Relaxed structures: AuCu

Films of AuCu were cut with (10-10) or (11-20) faces. Each has the bulk's composition, and bare surfaces. Indices refer to the conventional cell of the ordered crystal (R-3m). On the cubic axes of the simpler crystal in which Cu and Au aren't told apart, (10-10) is of the type {211} and (11-20) is of the type {110}. The in-plane lattice was held at the bulk's, and all atoms relaxed.

The (10-10) surface of AuCu (R-3m), 12.2 Å film, relaxed in r2SCAN:
30
Lattice="2.8473 0 0 0 12.6845 0 0 0 24.3727" pbc="T T F"
Au 1.424 10.461 6.5
Cu 1.424 4.037 6.941
Au 0 1.903 7.126
Cu 0 8.459 7.465
Au 1.424 6.357 7.949
Cu 1.424 12.647 8.126
Cu 0 4.261 8.973
Au 0 10.617 8.954
Au 1.424 2.108 9.688
Cu 1.424 8.459 9.737
Au 0 6.37 10.527
Cu 0 0.017 10.58
Cu 1.424 4.222 11.309
Au 1.424 10.58 11.394
Au 0 2.114 12.186
Cu 0 8.456 12.186
Au 1.424 6.332 12.978
Cu 1.424 0.006 13.063
Cu 0 4.211 13.793
Au 0 10.542 13.846
Cu 1.424 8.454 14.635
Au 1.424 2.121 14.684
Au 0 6.296 15.418
Cu 0 12.652 15.4
Cu 1.424 4.265 16.247
Au 1.424 10.556 16.424
Cu 0 8.454 16.907
Au 0 2.325 17.246
Cu 1.424 0.191 17.432
Au 1.424 6.452 17.872

The (10-10) surface of AuCu (R-3m), 12.2 Å film, relaxed in PBEsol:
30
Lattice="2.8166 0 0 0 12.672 0 0 0 24.3727" pbc="T T F"
Au 1.408 10.451 6.572
Cu 1.408 4.046 6.973
Au 0 1.92 7.215
Cu 0 8.442 7.517
Au 1.408 6.344 8.004
Cu 1.408 12.629 8.175
Cu 0 4.243 9.009
Au 0 10.596 8.993
Au 1.408 2.096 9.724
Cu 1.408 8.448 9.778
Au 0 6.356 10.535
Cu 0 0.009 10.603
Cu 1.408 4.217 11.326
Au 1.408 10.567 11.411
Au 0 2.112 12.186
Cu 0 8.448 12.186
Cu 1.408 0.007 13.047
Au 1.408 6.329 12.962
Cu 0 4.215 13.769
Au 0 10.54 13.838
Au 1.408 2.128 14.648
Cu 1.408 8.448 14.595
Au 0 6.3 15.379
Cu 0 12.653 15.363
Cu 1.408 4.267 16.197
Au 1.408 10.552 16.369
Cu 0 8.454 16.856
Au 0 2.304 17.157
Cu 1.408 0.178 17.4
Au 1.408 6.445 17.801

The (11-20) surface of AuCu (R-3m), 12.7 Å film, relaxed in r2SCAN:
18
Lattice="4.5365 -0.0176 0 -1.7693 4.6034 0 0 0 24.256" pbc="T T F"
Au 2.268 -0.009 6.489
Cu -0.885 2.302 6.686
Au 1.384 2.293 7.786
Cu 0 0 7.867
Au 2.268 -0.009 9.304
Cu -0.885 2.302 9.294
Cu 0 0 10.705
Au 1.384 2.293 10.695
Au 2.268 -0.009 12.128
Cu -0.885 2.302 12.128
Cu 0 0 13.551
Au 1.384 2.293 13.561
Au 2.268 -0.009 14.952
Cu -0.885 2.302 14.962
Cu 0 0 16.389
Au 1.384 2.293 16.47
Cu -0.885 2.302 17.57
Au 2.268 -0.009 17.767

The (11-20) surface of AuCu (R-3m), 12.7 Å film, relaxed in PBEsol:
18
Lattice="4.5262 -0.0025 0 -1.7502 4.5538 0 0 0 24.256" pbc="T T F"
Au 2.263 -0.001 6.547
Cu -0.875 2.277 6.75
Au 1.388 2.276 7.841
Cu 0 0 7.917
Au 2.263 -0.001 9.333
Cu -0.875 2.277 9.335
Cu 0 0 10.722
Au 1.388 2.276 10.714
Au 2.263 -0.001 12.128
Cu -0.875 2.277 12.128
Cu 0 0 13.534
Au 1.388 2.276 13.542
Au 2.263 -0.001 14.923
Cu -0.875 2.277 14.921
Cu 0 0 16.339
Au 1.388 2.276 16.415
Cu -0.875 2.277 17.506
Au 2.263 -0.001 17.709
